Relaxed structures: CdCu3SnSiO8

Biaxial strain was applied to CdCu3SnSiO8 in the (0001) plane. Positive strain is tensile. Indices refer to the conventional cell of the ordered crystal (R3m). The atoms and the rest of the lattice relaxed, so that the only stress is the imposed one.

CdCu3SnSiO8 (R3m), -1% biaxial strain in the (0001) plane, spin-polarized, relaxed in PBEsol:
{"group": "R3m", "cell": {"a": 5.714, "c": 16.517}, "sites": [["Cd", "3a", 0, 0, 0.3751], ["Cu", "9b", 0.0068, 0.5034, 0.8691], ["O", "3a", 0, 0, 0.1051], ["O", "3a", 0, 0, 0.6735], ["O", "9b", 0.1715, 0.343, 0.4719], ["O", "9b", 0.1815, 0.363, 0.9382], ["Si", "3a", 0, 0, 0.7698], ["Sn", "3a", 0, 0, 0.9889]]}

CdCu3SnSiO8 (R3m), -2% biaxial strain in the (0001) plane, spin-polarized, relaxed in PBEsol:
{"group": "R3m", "cell": {"a": 5.656, "c": 16.733}, "sites": [["Cd", "3a", 0, 0, 0.6256], ["Cu", "9b", 0.1697, 0.3393, 0.4642], ["O", "3a", 0, 0, 0.3248], ["O", "3a", 0, 0, 0.8958], ["O", "9b", 0.0074, 0.5037, 0.8615], ["O", "9b", 0.0292, 0.5146, 0.3956], ["Si", "3a", 0, 0, 0.2297], ["Sn", "3a", 0, 0, 0.0103]]}

CdCu3SnSiO8 (R3m), -3% biaxial strain in the (0001) plane, spin-polarized, relaxed in PBEsol:
{"group": "R3m", "cell": {"a": 5.599, "c": 16.949}, "sites": [["Cd", "3a", 0, 0, 0.6262], ["Cu", "9b", 0.1693, 0.3386, 0.4641], ["O", "3a", 0, 0, 0.3231], ["O", "3a", 0, 0, 0.8968], ["O", "9b", 0.0053, 0.5027, 0.8616], ["O", "9b", 0.0288, 0.5144, 0.396], ["Si", "3a", 0, 0, 0.2293], ["Sn", "3a", 0, 0, 0.0096]]}

CdCu3SnSiO8 (R3m), -3% biaxial strain in the (0001) plane, other dimensions held, spin-polarized, relaxed in PBEsol:
{"group": "R3m", "cell": {"a": 5.599, "c": 16.3}, "sites": [["Cd", "3a", 0, 0, 0.6254], ["Cu", "9b", 0.1675, 0.3351, 0.4635], ["O", "3a", 0, 0, 0.3296], ["O", "3a", 0, 0, 0.8911], ["O", "9b", 0.0081, 0.504, 0.8629], ["O", "9b", 0.0275, 0.5138, 0.395], ["Si", "3a", 0, 0, 0.232], ["Sn", "3a", 0, 0, 0.0079]]}
